Relaxed structures: Ta3Sn

In Ta3Sn, one Sn atom in 8 was replaced by Er or Lu. All runs used one cell of 32 atoms, in which the atoms and the lattice relaxed.

Ta3Sn (Pm-3n), relaxed in BEEF-vdW (VASP):
{"group": "Pm-3n", "cell": {"a": 5.326}, "sites": [["Sn", "2a", 0, 0, 0], ["Ta", "6d", 0, 0.25, 0.5]]}

Ta3Sn (Pm-3n), relaxed in r2SCAN+D3(BJ)-ATM (our DFT code):
{"group": "Pm-3n", "cell": {"a": 5.278}, "sites": [["Sn", "2a", 0, 0, 0], ["Ta", "6d", 0, 0.25, 0.5]]}

Lu substituting for Sn in Ta3Sn (Pm-3n), 1 in 8, relaxed in r2SCAN (our DFT code):
{"group": "Im-3", "cell": {"a": 10.607}, "sites": [["Lu", "2a", 0, 0, 0], ["Sn", "6b", 0, 0, 0.5], ["Sn", "8c", 0.25, 0.25, 0.25], ["Ta", "24g", 0, 0.1251, 0.2526], ["Ta", "24g", 0, 0.3759, 0.2492]]}

Lu substituting for Sn in Ta3Sn (Pm-3n), 1 in 8, relaxed in PBEsol (our DFT code):
{"group": "Im-3", "cell": {"a": 10.537}, "sites": [["Lu", "2a", 0, 0, 0], ["Sn", "6b", 0, 0, 0.5], ["Sn", "8c", 0.25, 0.25, 0.25], ["Ta", "24g", 0, 0.1252, 0.2522], ["Ta", "24g", 0, 0.3759, 0.2493]]}

Lu substituting for Sn in Ta3Sn (Pm-3n), 1 in 8, relaxed in BEEF-vdW (VASP):
{"group": "Im-3", "cell": {"a": 10.674}, "sites": [["Lu", "2a", 0, 0, 0], ["Sn", "6b", 0, 0, 0.5], ["Sn", "8c", 0.25, 0.25, 0.25], ["Ta", "24g", 0, 0.1252, 0.2526], ["Ta", "24g", 0, 0.3759, 0.2491]]}

Lu substituting for Sn in Ta3Sn (Pm-3n), 1 in 8, relaxed in r2SCAN+D3(BJ)-ATM (our DFT code):
{"group": "Im-3", "cell": {"a": 10.576}, "sites": [["Lu", "2a", 0, 0, 0], ["Sn", "6b", 0, 0, 0.5], ["Sn", "8c", 0.25, 0.25, 0.25], ["Ta", "24g", 0, 0.1251, 0.2526], ["Ta", "24g", 0, 0.3759, 0.2492]]}

Lu substituting for Sn in Ta3Sn (Pm-3n), 1 in 8, relaxed in HSE06 (our DFT code):
{"group": "Im-3", "cell": {"a": 10.607}, "sites": [["Lu", "2a", 0, 0, 0], ["Sn", "6b", 0, 0, 0.5], ["Sn", "8c", 0.25, 0.25, 0.25], ["Ta", "24g", 0, 0.1251, 0.2533], ["Ta", "24g", 0, 0.3757, 0.2491]]}

Lu substituting for Sn in Ta3Sn (Pm-3n), 1 in 8, relaxed in HISS (our DFT code):
{"group": "Im-3", "cell": {"a": 10.588}, "sites": [["Lu", "2a", 0, 0, 0], ["Sn", "6b", 0, 0, 0.5], ["Sn", "8c", 0.25, 0.25, 0.25], ["Ta", "24g", 0, 0.1251, 0.2534], ["Ta", "24g", 0, 0.3756, 0.249]]}
